Relaxed structures: BaSrPd2Ga2

One point defect at a time was put into BaSrPd2Ga2: Ga vacancy; Ba interstitial. The perfect cell has 24 atoms. Its lattice was held, and the atoms relaxed.

BaSrPd2Ga2 (P-3m1), relaxed in r2SCAN:
{"group": "P-3m1", "cell": {"a": 4.396, "c": 9.234}, "sites": [["Ba", "1a", 0, 0, 0], ["Ga", "2d", "1/3", "2/3", 0.2627], ["Pd", "2d", "1/3", "2/3", 0.7369], ["Sr", "1b", 0, 0, 0.5]]}

BaSrPd2Ga2 (P-3m1), relaxed in PBEsol:
{"group": "P-3m1", "cell": {"a": 4.368, "c": 8.999}, "sites": [["Ba", "1a", 0, 0, 0], ["Ga", "2d", "1/3", "2/3", 0.2627], ["Pd", "2d", "1/3", "2/3", 0.7374], ["Sr", "1b", 0, 0, 0.5]]}

A neutral Ga vacancy in BaSrPd2Ga2 (P-3m1), 24-atom cell, relaxed in r2SCAN:
{"group": "P3m1", "cell": {"a": 8.791, "c": 9.234}, "sites": [["Ba", "1b", "1/3", "2/3", 0.9938], ["Ba", "3d", 0.3284, 0.1642, 0.9956], ["Ga", "1c", "2/3", "1/3", 0.2654], ["Ga", "3d", 0.1672, 0.3344, 0.2618], ["Ga", "3d", 0.5039, 0.0078, 0.7359], ["Pd", "1a", 0, 0, 0.2616], ["Pd", "1c", "2/3", "1/3", 0.7362], ["Pd", "3d", 0.1778, 0.3556, 0.7392], ["Pd", "3d", 0.5003, 0.0007, 0.2635], ["Sr", "1b", "1/3", "2/3", 0.5044], ["Sr", "3d", 0.3245, 0.1623, 0.5046]]}

A neutral Ga vacancy in BaSrPd2Ga2 (P-3m1), 24-atom cell, relaxed in PBEsol:
{"group": "P3m1", "cell": {"a": 8.736, "c": 8.999}, "sites": [["Ba", "1b", "1/3", "2/3", 0.9933], ["Ba", "3d", 0.3278, 0.1639, 0.9956], ["Ga", "1c", "2/3", "1/3", 0.2665], ["Ga", "3d", 0.1677, 0.3354, 0.2612], ["Ga", "3d", 0.5033, 0.0065, 0.7356], ["Pd", "1a", 0, 0, 0.26], ["Pd", "1c", "2/3", "1/3", 0.736], ["Pd", "3d", 0.1753, 0.3506, 0.7401], ["Pd", "3d", 0.5004, 0.0009, 0.2635], ["Sr", "1b", "1/3", "2/3", 0.5044], ["Sr", "3d", 0.3227, 0.1614, 0.5049]]}

A neutral Ba interstitial in BaSrPd2Ga2 (P-3m1), 24-atom cell, relaxed in r2SCAN:
25
Lattice="8.7911 0 0 -4.3955 7.6133 0 0 0 9.2339" pbc="T T T"
Ga 6.58 1.191 2.132
Ba 2.186 1.276 2.07
Pd -0.323 2.724 2.12
Pd 4.692 2.724 2.149
Ga 0.061 5.126 2.132
Ga 4.31 5.125 2.125
Pd -2.21 5.994 2.149
Pd 2.186 6.351 2.209
Sr 2.188 4.053 4.377
Sr 0.195 7.5 4.379
Sr 4.178 7.499 4.377
Sr 6.584 3.812 4.453
Ga 2.185 1.276 5.475
Pd 6.582 1.291 6.549
Ga 0.095 2.483 6.499
Ga 4.278 2.484 6.501
Pd -0.025 5.074 6.549
Pd 4.397 5.075 6.55
Ga -2.209 6.473 6.501
Ga 2.186 6.351 6.554
Pd 2.191 1.273 7.923
Ba 6.578 3.816 8.843
Ba 2.183 4.051 8.886
Ba 0.197 7.5 8.889
Ba 4.176 7.504 8.886

A neutral Ba interstitial in BaSrPd2Ga2 (P-3m1), 24-atom cell, relaxed in PBEsol:
25
Lattice="8.7364 0 0 -4.3682 7.566 0 0 0 8.9991" pbc="T T T"
Ba 2.171 1.268 1.982
Ga 6.539 1.197 2.075
Pd -0.286 2.687 2.073
Pd 4.627 2.685 2.107
Ga 0.049 5.087 2.075
Ga 4.295 5.086 2.072
Pd -2.196 6 2.107
Pd 2.172 6.312 2.135
Sr 6.544 3.788 4.342
Sr 2.173 4.031 4.255
Sr 0.197 7.452 4.257
Sr 4.148 7.452 4.255
Ga 2.171 1.268 5.283
Ga 0.087 2.472 6.345
Ga 4.259 2.472 6.343
Ga -2.195 6.425 6.343
Pd 6.541 1.281 6.395
Pd -0.023 5.044 6.395
Pd 4.368 5.044 6.395
Ga 2.173 6.312 6.39
Pd 2.175 1.266 7.716
Ba 6.537 3.792 8.637
Ba 2.172 4.03 8.67
Ba 0.198 7.452 8.672
Ba 4.148 7.453 8.67
